Relaxed structures: Sn2Ge3Si3

A uniaxial stress strained Sn2Ge3Si3 along [100]. Positive strain is tensile. Indices refer to the conventional cell of the ordered crystal (Cm). The atoms and the rest of the lattice relaxed, so that the only stress is the imposed one.

Sn2Ge3Si3 (Cm), relaxed in PBEsol:
{"group": "Cm", "cell": {"a": 26.833, "b": 4.103, "c": 7.108, "beta": 95.49}, "sites": [["Ge", "2a", 0.0043, 0.5, 0.4972], ["Ge", "2a", 0.038, 0, 0.361], ["Ge", "2a", 0.1544, 0, 0.7294], ["Ge", "2a", 0.3738, 0, 0.1214], ["Ge", "2a", 0.4064, 0.5, 0.9828], ["Ge", "2a", 0.4118, 0, 0.451], ["Si", "2a", 0.034, 0.5, 0.8276], ["Si", "2a", 0.122, 0.5, 0.8744], ["Si", "2a", 0.1276, 0, 0.3798], ["Si", "2a", 0.1476, 0.5, 0.2117], ["Si", "2a", 0.2451, 0, 0.7724], ["Si", "2a", 0.2824, 0, 0.0823], ["Sn", "2a", 0.0043, 0, 0.0031], ["Sn", "2a", 0.2442, 0.5, 0.2272], ["Sn", "2a", 0.2754, 0.5, 0.6054], ["Sn", "2a", 0.3788, 0.5, 0.6233]]}

Sn2Ge3Si3 (Cm), -2.4% uniaxial strain along [100], relaxed in PBEsol:
16
Lattice="0.0006 4.1284 -0.0007 -0.6567 0.0015 7.1033 13.096 -2.0665 0.0239" pbc="T T T"
Ge 2.45 -0.001 0.125
Si 9.812 -0.001 0.909
Si 12.116 -0.002 1.251
Si 6.511 2.064 1.631
Ge 8.886 2.063 1.939
Sn 2.908 0 2.675
Sn 5.644 0 2.82
Ge 12.647 -0.002 3.594
Ge 1.971 2.064 3.909
Si 9.323 2.064 4.419
Ge 11.69 2.062 4.555
Sn 6.177 0 5.503
Si 8.733 0 5.618
Ge 2.718 2.065 6.247
Si 5.107 2.065 6.535
Sn 12.304 2.063 7.095

Sn2Ge3Si3 (Cm), -1.2% uniaxial strain along [100], relaxed in PBEsol:
16
Lattice="0.0005 4.1152 -0.0007 -0.67 0.0016 7.0891 13.2572 -2.0606 0.0152" pbc="T T T"
Ge 2.475 -0.001 0.125
Si 9.936 -0.002 0.901
Si 12.252 -0.003 1.238
Si 6.598 2.057 1.622
Ge 8.987 2.056 1.929
Sn 2.952 0 2.671
Sn 5.701 -0.001 2.807
Ge 12.804 -0.003 3.579
Ge 1.981 2.058 3.897
Si 9.447 2.057 4.405
Ge 11.826 2.055 4.54
Sn 6.258 0 5.487
Si 8.826 -0.001 5.6
Ge 2.753 2.058 6.232
Si 5.159 2.058 6.515
Sn 12.463 2.056 7.076

Sn2Ge3Si3 (Cm), +1.2% uniaxial strain along [100], relaxed in PBEsol:
16
Lattice="0.0003 4.0924 -0.0007 -0.6967 0.0016 7.0621 13.5793 -2.0499 -0.0042" pbc="T T T"
Ge 2.528 -0.001 0.121
Si 10.182 -0.002 0.884
Si 12.525 -0.003 1.211
Si 6.77 2.045 1.604
Ge 9.191 2.044 1.908
Sn 3.038 0 2.663
Sn 5.817 -0.001 2.781
Ge 13.115 -0.003 3.546
Ge 2.005 2.046 3.873
Si 9.693 2.045 4.378
Ge 12.099 2.043 4.511
Sn 6.416 0 5.455
Si 9.012 -0.001 5.563
Ge 2.821 2.046 6.203
Si 5.268 2.046 6.476
Sn 12.779 2.044 7.04

Sn2Ge3Si3 (Cm), +2.4% uniaxial strain along [100], relaxed in PBEsol:
16
Lattice="0.0002 4.0824 -0.0007 -0.71 0.0016 7.0502 13.7403 -2.0452 -0.0141" pbc="T T T"
Ge 2.554 -0.001 0.119
Si 10.305 -0.002 0.876
Si 12.662 -0.004 1.196
Si 6.855 2.04 1.596
Ge 9.294 2.039 1.898
Sn 3.08 0 2.659
Sn 5.876 -0.001 2.769
Ge 13.268 -0.004 3.53
Ge 2.017 2.041 3.861
Si 9.815 2.04 4.367
Ge 12.235 2.038 4.497
Sn 6.495 0 5.44
Si 9.107 -0.001 5.545
Ge 2.855 2.041 6.189
Si 5.323 2.041 6.458
Sn 12.935 2.039 7.024

Sn2Ge3Si3 (Cm), +2.4% uniaxial strain along [100], other dimensions held, relaxed in PBEsol:
16
Lattice="0.0003 4.1032 -0.001 -0.6984 0.0011 7.075 13.7403 -2.0555 0.0087" pbc="T T T"
Ge 2.555 -0.001 0.124
Si 10.304 -0.002 0.896
Si 12.665 -0.004 1.22
Si 6.856 2.05 1.615
Ge 9.299 2.05 1.922
Sn 3.082 -0.001 2.672
Sn 5.882 -0.001 2.789
Ge 13.273 -0.004 3.562
Ge 2.027 2.051 3.878
Si 9.822 2.05 4.401
Ge 12.246 2.048 4.534
Sn 6.5 -0.001 5.47
Si 9.116 -0.002 5.582
Ge 2.864 2.051 6.216
Si 5.338 2.051 6.494
Sn 12.944 2.049 7.069
